Crystal record: AlIn2Ga2N5 (Immm)

AlIn2Ga2N5 was modelled from ScIn2Ga2N5 (Immm; itself made from InN by substitution) by replacing Sc by Al.

VASP relaxed the cell in r2SCAN, with PBE PAW potentials (N, Al, Ga_d, In_d), a 520 eV cutoff, Gaussian smearing of 0.02 eV. That geometry also served for the hybrid HSE06 (VASP). A copy was also relaxed with PBEsol (VASP) and the machine-learned potential SevenNet-0.

Computing times, on virtual CPUs of a shared Intel Xeon server
Method | k-points | One run
r2SCAN (VASP) | 8×8×8 | 4.9 min on 2 CPUs
PBEsol (VASP) | 8×8×8 | 3 min on 2 CPUs
TM (VASP) | 8×8×8 | 8.5 min on 2 CPUs
HSE06 (VASP) | 5×5×5 | 21 min on 16 CPUs
SevenNet-0 | n/a | under 1 s on 1 CPU
One run is the wall time to compute the 10-atom cell from scratch, at fixed geometry with those k-points, plus any analysis of its bands, orbitals and charges, which differs between methods.

A machine-learned potential finds that this structure, once disturbed, distorts and gains at least 40 meV per atom.

Property | Method and value
Band gap (eV) | r2SCAN gives 1.26, HSE06 gives 1.96, PBEsol gives 0.66
Formation energy (eV/atom) | r2SCAN gives −0.217, PBEsol gives −0.168, SevenNet-0 gives −0.069
Volume per atom (Å³) | r2SCAN gives 10.61, PBEsol gives 10.58, SevenNet-0 gives 11.11
Harmonic-mean hole mass (m_e) | PBEsol gives 0.54

In r2SCAN the gap is indirect; the valence edge is mainly N p; the conduction edge is mainly In s and Ga s.

At 0 K, PBEsol finds a vibration that is very soft or unstable.

{"space_group": "Immm (No. 71)", "abc_angstrom": [3.09, 4.422, 15.534], "angles": [90, 90, 90], "sites": [["N", "2d", 0, 0.5, 0], ["N", "4j", 0.5, 0, 0.0945], ["N", "4j", 0, 0.5, 0.211], ["Al", "2a", 0, 0, 0], ["Ga", "4i", 0, 0, 0.2012], ["In", "4i", 0, 0, 0.3979]]}

Al has 6 N at 2.13 to 2.21 Å; In has 6 N at 2.21 to 2.29 Å; Ga has 6 N at 2.06 to 2.27 Å.